Trigonal Sn2GeBr6 from first principles

This crystal was modelled from Pb2GeBr6 (P-31m) by replacing Pb by Sn.

r2SCAN+rVV10: meta-GGA DFT (VASP), gave the structure
G0W0@HSE06: many-body GW (VASP), at the r2SCAN+rVV10 geometry
rev-vdW-DF2: plane-wave DFT (VASP), relaxed for itself

Computing times, on virtual CPUs of a shared Intel Xeon server
Method | k-points | One run
r2SCAN+rVV10 (VASP) | 4×4×4 | not given
rev-vdW-DF2 (VASP) | 4×4×4 | not given
HSE06 (PySCF) | 2×2×2 | 14 min on 1 CPU
G0W0@HSE06 (VASP) | 2×2×2 | not given
evGW0@r2SCAN (VASP) | 2×2×2 | not given
G0W0+BSE (VASP) | 4×4×4 | not given
One run is the wall time to compute the 9-atom cell from scratch, at fixed geometry with those k-points, plus any analysis of its bands, orbitals and charges, which differs between methods. The time of a method with +BSE in its name includes its semilocal bands and screening, but not the run whose gap it borrows.

The G0W0@HSE06 gap is rough, as its basis and k-mesh aren't fully converged. The formation energy's elemental references include the Br2 molecule.

{"space_group": "P-31m (No. 162)", "abc_angstrom": [7.269, 7.269, 6.362], "angles": [90, 90, 120], "sites": [["Ge", "1a", 0, 0, 0], ["Br", "6k", 0, 0.3159, 0.26], ["Sn", "2c", 0.3333, 0.6667, 0]]}

Property | Method and value
Band gap (eV) | r2SCAN+rVV10 gives 2.07, G0W0@HSE06 gives 3.29, rev-vdW-DF2 gives 1.77
Formation energy (eV/atom) | r2SCAN+rVV10 gives −0.905, rev-vdW-DF2 gives −0.940
Volume per atom (Å³) | r2SCAN+rVV10 gives 32.35, rev-vdW-DF2 gives 32.57
Bulk modulus (GPa) | r2SCAN+rVV10 gives 17, rev-vdW-DF2 gives 17

In r2SCAN+rVV10 the gap is direct; the valence edge is mainly Br p and Sn s; the conduction edge is mainly Sn p and Ge p. The self-consistent evGW0@r2SCAN in the program VASP gives a band gap of 3.24 eV. Local-orbital vdW-DF2 in the program SIESTA disagrees on the volume per atom, giving 36.60 Å³. Excitons were added by the Bethe-Salpeter equation (G0W0+BSE, in VASP), on r2SCAN bands moved rigidly to the gap of G0W0@HSE06. The equation's k-mesh and limited bands can put its refractive index 5% off, or 10% near the absorption edge. Too narrow a borrowed gap puts the excitons too low by as much, and an index too high. In G0W0+BSE, the mean refractive index at 589 nm is 2.50.

At 0 K, local-orbital vdW-DF2 in the program SIESTA finds it unstable, with imaginary vibration at the zone centre (down to 31i cm⁻¹).